Crystal record: CaLaFe2O6 (Fm-3m)

This crystal was modelled from BaLaRu2O6 (Fm-3m; itself made from BaLaFe2O6 by substitution) by replacing Ba by Ca, then replacing Ru by Ti, then replacing Ti by Fe.

Method
The geometry is from PBE (our DFT code, 420 eV cutoff) under symmetry constraints. Values from the machine-learned potential MACE-MPA-0 follow a separate relaxation.

Computing times, on virtual CPUs of a shared Intel Xeon (Granite Rapids) server
Method | k-points | One run
PBE (our DFT code) | 8×8×8 | 25 s on 1 CPU
r2SCAN (VASP) | 8×8×8 | not given
MACE-MPA-0 | n/a | under 1 s on 1 CPU
One run is the wall time to compute the 10-atom cell from scratch, at fixed geometry with those k-points, plus any analysis of its bands, orbitals and charges, which differs between methods.

A machine-learned potential finds that this structure, once disturbed, distorts and gains at least 47 meV per atom. PBE often misses the gap of magnetic compounds like this one. Bulk CaLaFe2O6 was computed with parallel spins. At its relaxed geometry under PBE, the lower of two antiparallel starts ends about 165 meV per magnetic atom higher, and no other order was tried.

Properties
Property | PBE | MACE-MPA-0
Formation energy (eV/atom) | −2.191 | n/a
Spin moment per atom (μB) | 0.64 | n/a
Volume per atom (Å³) | 11.15 | 11.86
Bulk modulus (GPa) | 166 | 160

It has no band gap in PBE, and the states at the Fermi level are mainly Fe d. r2SCAN in the program VASP disagrees on the spin moment per atom, giving 0.80 μB.

Stability
At 0 K, PBE finds it unstable, with imaginary vibration at the zone centre (down to 158i cm⁻¹).

Structure
The crystal is cubic (Fm-3m). Its primitive cell in JSON:
{"lattice_angstrom": [[0.0, 3.8198, 3.8198], [3.8198, 0.0, 3.8198], [3.8198, 3.8198, 0.0]], "species": ["O", "O", "O", "O", "O", "O", "Fe", "Fe", "Ca", "La"], "fractional": [[0.0, 0.0, 0.5], [0.5, 0.5, 0.0], [0.0, 0.5, 0.0], [0.5, 0.0, 0.5], [0.5, 0.0, 0.0], [0.0, 0.5, 0.5], [0.75, 0.75, 0.75], [0.25, 0.25, 0.25], [0.5, 0.5, 0.5], [0.0, 0.0, 0.0]]}